Magnetic moments of Cs2Ni3MnF12 (R-3m)

The starting structure is that of Cs2Cu3SnF12 (R-3m), with Cu replaced by Ni, and Sn replaced by Mn.

Method
VASP relaxed the atoms and the lattice in PBE+U, with PBE PAW potentials (F, Mn_pv, Ni_pv, Cs_sv), a 520 eV cutoff, Gaussian smearing of 0.05 eV, U = 3.9 eV on Mn d, U = 6.2 eV on Ni d and 4×4×4 k-points along the computed cell's own vectors. r2SCAN was run once at that geometry, with no U, from the same starting spins. The spins are collinear and spin–orbit coupling is left out, so no moment has an orbital part. An atom's moment is the part within a sphere round it, so the atoms' moments needn't add up to the cell's. In a test, such moments on V to Ni lay typically 0.2 to 0.4 μB from measured ordered moments. In a test, a search of spin orders like the one below ended with antiparallel spins for three in four known antiferromagnets, and with parallel ones for seven in eight ferromagnets.

Computing times, on virtual CPUs of a shared Intel Xeon server
Method | k-points | Work | Runs | Total CPU time
PBE+U (VASP) | 4×4×4 | 1 cell of 18 atoms, relaxed | 8 | 5.6 h
r2SCAN (VASP) | 4×4×4 | 1 cell of 18 atoms, fixed geometry | 1 | 98 min
A total includes any relaxation, mostly from another method's geometry, and further runs for band edges, spin states, other properties or references, whose cells and meshes can differ.

The PBE+U formation energy is against the pure elements, each relaxed by the same method but with no U on Mn or Ni. It includes the fitted corrections of Wang et al. (2021) that the Materials Project uses: −0.462 eV for each F, −1.668 eV for each Mn and −2.541 eV for each Ni. In a test on known compounds, such values lay typically 0.05 eV per atom from measured enthalpies, and over 0.18 in one case of ten. It doesn't show whether the crystal is stable against other compounds.

Results
Property | Method and value
Net spin moment of the 18-atom cell | PBE+U gives 9.00 μB, r2SCAN gives 9.00 μB
Formation energy | PBE+U gives −2.605 eV/atom
Volume | PBE+U gives 15.79 Å³ per atom

In PBE+U the state given has parallel spins, and a gap at the computed k-points. Its spins started with sizes of 5 μB on Mn and 3 μB on Ni. The crystal was first relaxed from a start with parallel spins, and two other patterns of signs were then tried at that geometry. The first state is the one given. The nearest other had antiparallel spins that don't cancel, with a net moment of 1.00 μB for this cell, and lay 8 meV per atom of Mn or Ni above it. So small a difference leaves the true order open. The relaxation kept the symmetry of the atoms and their starting spins. Any distortions of under 0.02 Å were then averaged out.

Structure
The crystal is trigonal, R-3m (No. 166, hexagonal axes), with a = 7.329 Å, c = 18.330 Å. These and the sites are of the conventional cell, and the computed one has 18 atoms.

Element | Site | Position | Spin moment in PBE+U (μB) | Spin moment in r2SCAN (μB)
F | 18h | 0.4053, 0.2027, 0.0272 | 0.04 | 0.07
F | 18h | 0.0927, 0.5463, 0.1101 | 0.01 | 0.04
Mn | 3b | 0, 0, 1/2 | 3.08 | 2.98
Ni | 9e | 0, 1/2, 0 | 1.84 | 1.75
Cs | 6c | 0, 0, 0.1165 | 0.00 | 0.00